Crystal record: LuScNAs (P2/m)

This crystal was built from Sc2PAs (R-3m) by replacing P by N, then making a 1 + 1 superlattice of Sc and Lu (10-10) planes (on the ordered crystal's own axes).

We optimised the atoms and lattice with plane-wave r2SCAN in VASP, keeping the symmetry. We then ran the hybrid HSE06 (VASP) on the result. For comparison we relaxed it with PBEsol (VASP) and the machine-learned potential PET-OMat-S.

Computing times, on virtual CPUs of a shared Intel Xeon server
Method | k-points | One run
r2SCAN (VASP) | 11×7×6 | not given
r2SCAN (GPAW) | 11×7×6 | 14 min on 8 CPUs
PBEsol (VASP) | 11×7×6 | not given
OFR2 (VASP) | 11×7×6 | not given
HSE06 (VASP) | 10×6×6 | not given
PET-OMat-S | n/a | under 1 s on 1 CPU
One run is the wall time to compute the 8-atom cell from scratch, at fixed geometry with those k-points, plus any analysis of its bands, orbitals and charges, which differs between methods. HSE06 (VASP) takes its exact exchange from every second k-point along each axis.

HSE06 tends to make a metal's bands too wide and its moments too large, so a GGA is often nearer to measurement. The density of states is a broadened average over interpolated bands, and can be 20% or more from the value at the Fermi level itself.

{"space_group": "P2/m (No. 10)", "abc_angstrom": [6.15, 3.545, 6.435], "angles": [90, 108.53, 90], "sites": [["N", "1g", 0.5, 0, 0.5], ["N", "1f", 0, 0.5, 0.5], ["Lu", "2m", 0.2366, 0, 0.7028], ["Sc", "2n", 0.2652, 0.5, 0.286], ["As", "1a", 0, 0, 0], ["As", "1e", 0.5, 0.5, 0]]}

At 0 K, PET-OMat-S finds no imaginary vibration in a supercell of 64 atoms.

Method | Formation energy (eV/atom) | Volume per atom (Å³) | Bulk modulus (GPa) | Density of states within 0.4 eV of E_F (states/eV per atom)
r2SCAN | −1.639 | 16.63 | n/a | 0.18
HSE06 | n/a | n/a | n/a | 0.13
PBEsol | −1.499 | 16.08 | n/a | 0.29
PET-OMat-S | −1.437 | 16.75 | 118 | n/a

It has no band gap in r2SCAN, and the states at the Fermi level are mainly Sc d and As p. It has none in HSE06 either.